Crystal record: Pb2LaNbO6 (P4/mmm)

This crystal was built from Pb2BiNbO6 (Pmmm; itself made from PbTiO3 by substitution) by replacing Bi by La.

The geometry is from PBEsol (VASP, 520 eV cutoff) under symmetry constraints. Values from the machine-learned potential MACE-MPA-0 follow a separate relaxation.

Computing times, on virtual CPUs of a shared server
Method | k-points | One run
PBEsol (VASP) | 7×7×4 | 4.2 min on 1 CPU
MACE-MPA-0 | n/a | under 1 s on 1 CPU
One run is the wall time to compute the 10-atom cell from scratch, at fixed geometry with those k-points, plus any analysis of its bands, orbitals and charges, which differs between methods.

A machine-learned potential finds that this structure, once disturbed, distorts and gains at least 312 meV per atom.

data_Pb2LaNbO6
_symmetry_space_group_name_H-M 'P4/mmm'
_symmetry_Int_Tables_number 123
_cell_length_a 4.312
_cell_length_b 4.312
_cell_length_c 8.553
_cell_angle_alpha 90
_cell_angle_beta 90
_cell_angle_gamma 90
loop_
_atom_site_label
_atom_site_fract_x
_atom_site_fract_y
_atom_site_fract_z
O1 0.5 0.5 0.2208
O2 0 0.5 0
O3 0 0.5 0.5
Nb1 0.5 0.5 0
Pb1 0 0 0.2558
La1 0.5 0.5 0.5

La has 6 O at 2.16 to 2.39 Å; Nb has 6 O at 1.89 to 2.16 Å.

Method | Formation energy (eV/atom) | Volume per atom (Å³)
PBEsol | −1.963 | 15.90
MACE-MPA-0 | −2.049 | 16.37

It has no band gap in PBEsol.

At 0 K, MACE-MPA-0 finds it unstable, with imaginary vibration at the zone centre (down to 315i cm⁻¹).